Crystal record: Dy7Co3B8 (P6/mmm)

The starting structure is that of Ta7Fe3B8 (P6/mmm), with Ta replaced by Dy, and Fe replaced by Co.

Method
VASP relaxed the atoms and the lattice in PBE, with PBE PAW potentials (B, Co, Dy_3), a 520 eV cutoff, Gaussian smearing of 0.1 eV and 4×4×7 k-points along the computed cell's own vectors. The spins are collinear and spin–orbit coupling is left out, so no moment has an orbital part. An atom's moment is the part within a sphere round it, so the atoms' moments needn't add up to the cell's.

Computing times, on virtual CPUs of a shared Intel Xeon server
Method | k-points | Work | Runs | Total CPU time
PBE (VASP) | 4×4×7 | 1 cell of 18 atoms, relaxed | 3 | 72 min
A total includes any relaxation, mostly from another method's geometry, and further runs for band edges, spin states, other properties or references, whose cells and meshes can differ.

The 4f electrons of Dy are frozen in the core, as in Dy³⁺, so no computed moment includes theirs. By Hund's rules the free ion has 10 μB, from spin and orbit together, and a crystal's field can lower that. The PBE formation energy is against the pure elements, each relaxed by the same method, and has no fitted corrections. In a test on known compounds, such values lay typically 0.05 eV per atom from measured enthalpies, and over 0.18 in one case of ten. It doesn't show whether the crystal is stable against other compounds.

Structure
The crystal is hexagonal, P6/mmm (No. 191), with a = 9.018 Å, c = 3.739 Å. These and the sites are of the conventional cell, and the computed one has 18 atoms.

Element | Site | Position | Spin moment in PBE, without the 4f electrons of Dy (μB)
B | 2d | 1/3, 2/3, 1/2 | 0.00
B | 6k | 0, 0.2015, 1/2 | 0.00
Co | 3g | 0, 1/2, 1/2 | 0.00
Dy | 1a | 0, 0, 0 | 0.00
Dy | 6l | 0.2129, 0.4257, 0 | 0.00

Results
Net spin moment of the 18-atom cell, without the 4f electrons of Dy: PBE gives 0.00 μB
Formation energy: PBE gives −0.229 eV/atom
Volume: PBE gives 14.63 Å³ per atom

In PBE the state given has no atom with a moment of 0.1 μB or more, and no gap or one of under 0.1 eV. Its spins started with sizes of 2.5 μB on Co. The crystal was first relaxed from a start with parallel spins, and one other pattern of signs was then tried at that geometry. That ended with much the same moments as the first. An order that wasn't tried may lie lower. The relaxation kept the symmetry of the atoms and their starting spins. Any distortions of under 0.02 Å were then averaged out.